Relaxed structures: LiAsF6

A uniaxial stress strained LiAsF6 along [11-20]. Positive strain is tensile. Indices refer to the conventional cell of the ordered crystal (R-3). The atoms and the rest of the lattice relaxed, so that the only stress is the imposed one.

LiAsF6 (R-3), relaxed in LDA (SIESTA):
{"group": "R-3", "cell": {"a": 4.707, "c": 13.028}, "sites": [["As", "3a", 0, 0, 0], ["F", "18f", 0.0049, 0.6959, 0.0786], ["Li", "3b", 0, 0, 0.5]]}

LiAsF6 (R-3), -1% uniaxial strain along [11-20], relaxed in PBEsol (Quantum ESPRESSO):
{"group": "P-1", "cell": {"a": 5.022, "b": 5.054, "c": 5.279, "alpha": 61.64, "beta": 61.6, "gamma": 60.29}, "sites": [["As", "1a", 0, 0, 0], ["F", "2i", 0.1217, 0.7716, 0.7682], ["F", "2i", 0.2296, 0.6634, 0.2312], ["F", "2i", 0.3392, 0.1232, 0.7675], ["Li", "1h", 0.5, 0.5, 0.5]]}

LiAsF6 (R-3), -1% uniaxial strain along [11-20], relaxed in LDA (SIESTA):
{"group": "P-1", "cell": {"a": 4.659, "b": 4.701, "c": 5.112, "alpha": 63.07, "beta": 63.06, "gamma": 60.3}, "sites": [["As", "1a", 0, 0, 0], ["F", "2i", 0.0835, 0.3819, 0.7656], ["F", "2i", 0.2319, 0.9176, 0.2368], ["F", "2i", 0.3845, 0.7698, 0.7648], ["Li", "1h", 0.5, 0.5, 0.5]]}

LiAsF6 (R-3), -2% uniaxial strain along [11-20], relaxed in PBEsol (Quantum ESPRESSO):
{"group": "P-1", "cell": {"a": 4.971, "b": 5.037, "c": 5.273, "alpha": 90.36, "beta": 118.09, "gamma": 119.51}, "sites": [["As", "1a", 0, 0, 0], ["F", "2i", 0.1111, 0.8801, 0.7673], ["F", "2i", 0.1139, 0.772, 0.2312], ["F", "2i", 0.4607, 0.3386, 0.2302], ["Li", "1g", 0, 0.5, 0.5]]}

LiAsF6 (R-3), -2% uniaxial strain along [11-20], relaxed in LDA (SIESTA):
{"group": "P-1", "cell": {"a": 4.612, "b": 4.697, "c": 5.103, "alpha": 63.48, "beta": 63.43, "gamma": 60.61}, "sites": [["As", "1a", 0, 0, 0], ["F", "2i", 0.0837, 0.3809, 0.7665], ["F", "2i", 0.2334, 0.919, 0.2376], ["F", "2i", 0.386, 0.7696, 0.7657], ["Li", "1h", 0.5, 0.5, 0.5]]}

LiAsF6 (R-3), -3% uniaxial strain along [11-20], relaxed in PBEsol (Quantum ESPRESSO) (doubtful):
{"group": "P-1", "cell": {"a": 4.921, "b": 5.021, "c": 5.266, "alpha": 90.53, "beta": 117.75, "gamma": 119.31}, "sites": [["As", "1a", 0, 0, 0], ["F", "2i", 0.1153, 0.8834, 0.7669], ["F", "2i", 0.1176, 0.7724, 0.2306], ["F", "2i", 0.4605, 0.3404, 0.2291], ["Li", "1g", 0, 0.5, 0.5]]}

LiAsF6 (R-3), -3% uniaxial strain along [11-20], relaxed in LDA (SIESTA):
{"group": "P-1", "cell": {"a": 4.565, "b": 4.693, "c": 5.093, "alpha": 63.9, "beta": 63.8, "gamma": 60.93}, "sites": [["As", "1a", 0, 0, 0], ["F", "2i", 0.0838, 0.38, 0.7677], ["F", "2i", 0.2349, 0.9203, 0.2382], ["F", "2i", 0.3876, 0.7699, 0.7662], ["Li", "1h", 0.5, 0.5, 0.5]]}

LiAsF6 (R-3), -3% uniaxial strain along [11-20], other dimensions held, relaxed in PBEsol (Quantum ESPRESSO):
{"group": "P-1", "cell": {"a": 4.921, "b": 5.035, "c": 5.248, "alpha": 61.8, "beta": 62.04, "gamma": 60.75}, "sites": [["As", "1a", 0, 0, 0], ["F", "2i", 0.1205, 0.3418, 0.7685], ["F", "2i", 0.2315, 0.8829, 0.2343], ["F", "2i", 0.3449, 0.7747, 0.7686], ["Li", "1h", 0.5, 0.5, 0.5]]}

LiAsF6 (R-3), -3% uniaxial strain along [11-20], other dimensions held, relaxed in LDA (SIESTA):
{"group": "P-1", "cell": {"a": 4.565, "b": 4.671, "c": 5.09, "alpha": 63.13, "beta": 63.36, "gamma": 60.75}, "sites": [["As", "1a", 0, 0, 0], ["F", "2i", 0.0818, 0.3859, 0.7647], ["F", "2i", 0.2349, 0.92, 0.238], ["F", "2i", 0.389, 0.7713, 0.7647], ["Li", "1h", 0.5, 0.5, 0.5]]}
